Relaxed structures: Fe2CoPd3Ni2

In Fe2CoPd3Ni2, every Pd atom was replaced by Mn or Pt. Each began in the structure of Fe2CoPd3Ni2, and the atoms and the lattice relaxed within its symmetry.

Fe2CoPd3Ni2 (R3m), spin-polarized, relaxed in PBEsol:
{"group": "R3m", "cell": {"a": 2.617, "c": 50.286}, "sites": [["Co", "3a", 0, 0, 0.7521], ["Fe", "3a", 0, 0, 0.4963], ["Fe", "3a", 0, 0, 0.9996], ["Ni", "3a", 0, 0, 0.1236], ["Ni", "3a", 0, 0, 0.6283], ["Pd", "3a", 0, 0, 0.2523], ["Pd", "3a", 0, 0, 0.376], ["Pd", "3a", 0, 0, 0.8717]]}

Fe2CoMn3Ni2 (R3m), spin-polarized, relaxed in r2SCAN (doubtful):
{"group": "R3m", "cell": {"a": 2.638, "c": 49.874}, "sites": [["Co", "3a", 0, 0, 0.7509], ["Fe", "3a", 0, 0, 0.0002], ["Fe", "3a", 0, 0, 0.4964], ["Mn", "3a", 0, 0, 0.2534], ["Mn", "3a", 0, 0, 0.3762], ["Mn", "3a", 0, 0, 0.8723], ["Ni", "3a", 0, 0, 0.1235], ["Ni", "3a", 0, 0, 0.6272]]}

Fe2CoPt3Ni2 (R3m), spin-polarized, relaxed in PBEsol:
{"group": "R3m", "cell": {"a": 2.643, "c": 50.532}, "sites": [["Co", "3a", 0, 0, 0.7523], ["Fe", "3a", 0, 0, 0.4957], ["Fe", "3a", 0, 0, 0.9997], ["Ni", "3a", 0, 0, 0.1235], ["Ni", "3a", 0, 0, 0.6288], ["Pt", "3a", 0, 0, 0.2529], ["Pt", "3a", 0, 0, 0.3762], ["Pt", "3a", 0, 0, 0.8709]]}

Fe2CoPt3Ni2 (R3m), spin-polarized, relaxed in r2SCAN:
{"group": "R3m", "cell": {"a": 2.664, "c": 50.975}, "sites": [["Co", "3a", 0, 0, 0.7523], ["Fe", "3a", 0, 0, 0.4957], ["Fe", "3a", 0, 0, 0.9996], ["Ni", "3a", 0, 0, 0.1235], ["Ni", "3a", 0, 0, 0.6288], ["Pt", "3a", 0, 0, 0.2532], ["Pt", "3a", 0, 0, 0.3761], ["Pt", "3a", 0, 0, 0.8709]]}

Fe2CoMn3Ni2 (R3m), held on the lattice of Fe2CoPd3Ni2, spin-polarized, relaxed in PBEsol (doubtful):
{"group": "R3m", "cell": {"a": 2.618, "c": 50.288}, "sites": [["Co", "3a", 0, 0, 0.2485], ["Fe", "3a", 0, 0, 0.0012], ["Fe", "3a", 0, 0, 0.4999], ["Mn", "3a", 0, 0, 0.1246], ["Mn", "3a", 0, 0, 0.6245], ["Mn", "3a", 0, 0, 0.7511], ["Ni", "3a", 0, 0, 0.3758], ["Ni", "3a", 0, 0, 0.8745]]}

Fe2CoMn3Ni2 (R3m), held on the lattice of Fe2CoPd3Ni2, spin-polarized, relaxed in r2SCAN (doubtful):
{"group": "R3m", "cell": {"a": 2.648, "c": 50.587}, "sites": [["Co", "3a", 0, 0, 0.751], ["Fe", "3a", 0, 0, 0.0002], ["Fe", "3a", 0, 0, 0.4962], ["Mn", "3a", 0, 0, 0.2537], ["Mn", "3a", 0, 0, 0.3761], ["Mn", "3a", 0, 0, 0.872], ["Ni", "3a", 0, 0, 0.1235], ["Ni", "3a", 0, 0, 0.6273]]}
